Crystal record: InGaTeS2 (Cmc21)

InGaTeS2 was built from InGaSe3 (Cmc21) by replacing Se by Te, then replacing 66.7% of the Te by S in an ordered pattern.

How was it computed?
Our DFT code relaxed the cell in r2SCAN+D3(BJ), with our DFT code's soft PAW datasets, plane waves to 500 eV, Gaussian smearing of 0.02 eV. A copy was also relaxed with the hybrid HSE06+D3(BJ) (our DFT code).

Computing times, on virtual CPUs of a shared AMD EPYC server
Method | k-points | One run
r2SCAN+D3(BJ) (our DFT code) | 6×4×6 | 1.9 min on 1 CPU
r2SCAN+D3(BJ) (VASP) | 6×4×6 | not given
r2SCAN+D3(BJ)+SOC (our DFT code) | 6×4×6 | 1.9 min on 2 CPUs
PBE0 (our DFT code) | 4×2×4 | 68 s on 2 CPUs
HSE06+D3(BJ) (our DFT code) | 4×3×4 | 86 s on 2 CPUs
One run is the wall time to compute the 10-atom cell from scratch, at fixed geometry with those k-points, plus any analysis of its bands, orbitals and charges, which differs between methods. Semilocal runs correct the energies, forces and stresses of HSE06+D3(BJ) (our DFT code) for a coarse k-mesh, and a single run's time leaves them out.

Spin-orbit coupling is left out of the properties listed below, though the crystal holds Te. The formation energy's elemental references include the S8 molecule. HSE06+D3(BJ) (our DFT code): In tests on layered crystals, this functional made a layer's own lattice about 1% too small, and put the layers about 3% too close. The HSE06+D3(BJ) k-mesh is coarse, which can put its gap about 0.05 eV off.

Where are the atoms?
{"space_group": "Cmc21 (No. 36)", "abc_angstrom": [4.015, 20.094, 6.309], "angles": [90, 90, 90], "sites": [["Ga", "4a", 0, 0.6232, 0.4493], ["Te", "4a", 0, 0.0585, 0.2848], ["S", "4a", 0, 0.7217, 0.258], ["S", "4a", 0, 0.3822, 0.3024], ["In", "4a", 0, 0.1729, 0.9943]]}

What is known of its stability?
At 0 K, r2SCAN+D3(BJ) finds no imaginary vibration at the zone centre. Its r2SCAN+D3(BJ) energy of mixing from InGaTe3 and InGaS3 in the Cmc21 structure is +4 meV/atom.

What does the calculation predict?
Property | Method and value
Band gap (eV) | r2SCAN+D3(BJ) gives 1.50, HSE06+D3(BJ) gives 1.90
Formation energy (eV/atom) | r2SCAN+D3(BJ) gives −0.708, HSE06+D3(BJ) gives −0.692
Volume per atom (Å³) | r2SCAN+D3(BJ) gives 25.45, HSE06+D3(BJ) gives 24.20
Bulk modulus (GPa) | HSE06+D3(BJ) gives 42

In r2SCAN+D3(BJ) the gap is indirect; the valence edge is mainly Te p and S p. rVV10 in our DFT code disagrees on the band gap, giving 0.68 eV. BEEF-vdW in the program VASP disagrees on the volume per atom, giving 27.86 Å³.